Relaxed structures: KTlI2

In KTlI2, a fraction x of the K atoms was replaced by Cs. Every composition used one cell of 12 atoms with 3 of these sites, and the atoms and the lattice relaxed.

KTlI2 (started in R3m), relaxed in SG4 (VASP):
{"group": "Cm", "cell": {"a": 8.372, "b": 4.833, "c": 8.96, "beta": 108.15}, "sites": [["I", "2a", 0.2469, 0, 0.7409], ["I", "2a", 0.4182, 0, 0.2545], ["K", "2a", 0.4999, 0.5, 0.9996], ["Tl", "2a", 0.332, 0.5, 0.4964]]}

KTlI2 (R3m), relaxed in LDA (CP2K):
{"group": "R3m", "cell": {"a": 4.697, "c": 25.182}, "sites": [["I", "3a", 0, 0, 0.2482], ["I", "3a", 0, 0, 0.4169], ["K", "3a", 0, 0, 0.9999], ["Tl", "3a", 0, 0, 0.8321]]}

CsK2Tl3I6 (Cm), relaxed in PBEsol (our DFT code):
{"group": "Cm", "cell": {"a": 8.481, "b": 14.648, "c": 8.983, "beta": 108.55}, "sites": [["Cs", "2a", 0.4999, 0.5, 0.9959], ["I", "2a", 0.268, 0, 0.7414], ["I", "2a", 0.4423, 0, 0.2605], ["I", "4b", 0.2343, 0.3237, 0.7324], ["I", "4b", 0.4085, 0.3299, 0.2609], ["K", "4b", 0.0002, 0.3317, 0.001], ["Tl", "2a", 0.3375, 0.5, 0.501], ["Tl", "4b", 0.3287, 0.164, 0.4932]]}

CsK2Tl3I6 (Cm), relaxed in SG4 (VASP):
{"group": "Cm", "cell": {"a": 8.546, "b": 14.76, "c": 9.016, "beta": 108.62}, "sites": [["Cs", "2a", 0.0002, 0, 0.0045], ["I", "2a", 0.0575, 0.5, 0.7384], ["I", "2a", 0.2324, 0.5, 0.2599], ["I", "4b", 0.0911, 0.1698, 0.738], ["I", "4b", 0.2659, 0.1764, 0.2684], ["K", "4b", 0.4998, 0.168, 0.999], ["Tl", "2a", 0.1634, 0, 0.5003], ["Tl", "4b", 0.1708, 0.3357, 0.5061]]}

CsK2Tl3I6 (Cm), relaxed in LDA (CP2K):
{"group": "Cm", "cell": {"a": 8.321, "b": 14.363, "c": 8.858, "beta": 108.49}, "sites": [["Cs", "2a", 0.4994, 0.5, 0.9955], ["I", "2a", 0.2725, 0, 0.7453], ["I", "2a", 0.4453, 0, 0.2582], ["I", "4b", 0.233, 0.3223, 0.7333], ["I", "4b", 0.4062, 0.3293, 0.2593], ["K", "4b", 0.0003, 0.3309, 0.0012], ["Tl", "2a", 0.3411, 0.5, 0.5051], ["Tl", "4b", 0.327, 0.1625, 0.4911]]}

Cs2KTl3I6 (Cm), relaxed in PBEsol (our DFT code):
{"group": "Cm", "cell": {"a": 8.615, "b": 14.872, "c": 9.057, "beta": 108.68}, "sites": [["Cs", "4b", 0.1672, 0.1644, 0.9991], ["I", "2a", 0.0654, 0, 0.2676], ["I", "2a", 0.3902, 0.5, 0.7221], ["I", "4b", 0.1007, 0.3369, 0.2683], ["I", "4b", 0.4193, 0.1586, 0.7308], ["K", "2a", 0.1663, 0.5, 0.0002], ["Tl", "2a", 0.4918, 0, 0.4889], ["Tl", "4b", 0.0016, 0.1686, 0.4994]]}

Cs2KTl3I6 (Cm), relaxed in SG4 (VASP):
{"group": "Cm", "cell": {"a": 8.683, "b": 14.993, "c": 9.087, "beta": 108.76}, "sites": [["Cs", "4b", 0.1672, 0.1646, 0.9991], ["I", "2a", 0.0655, 0, 0.2683], ["I", "2a", 0.3905, 0.5, 0.7212], ["I", "4b", 0.1011, 0.3369, 0.2694], ["I", "4b", 0.4189, 0.1587, 0.7298], ["K", "2a", 0.1662, 0.5, 0.0001], ["Tl", "2a", 0.4929, 0, 0.4901], ["Tl", "4b", 0.0009, 0.1682, 0.4988]]}

CsTlI2 (started in R3m), relaxed in SG4 (VASP):
{"group": "Cm", "cell": {"a": 8.779, "b": 5.07, "c": 9.178, "beta": 108.59}, "sites": [["Cs", "2a", 0.4998, 0.5, 0.9996], ["I", "2a", 0.2398, 0, 0.7195], ["I", "2a", 0.4253, 0, 0.2761], ["Tl", "2a", 0.3321, 0.5, 0.4961]]}

CsTlI2 (started in R3m), relaxed in LDA (CP2K):
{"group": "Cm", "cell": {"a": 8.589, "b": 4.959, "c": 8.988, "beta": 108.58}, "sites": [["Cs", "2a", 0.4999, 0.5, 0.9997], ["I", "2a", 0.2403, 0, 0.7209], ["I", "2a", 0.425, 0, 0.2748], ["Tl", "2a", 0.3319, 0.5, 0.4959]]}
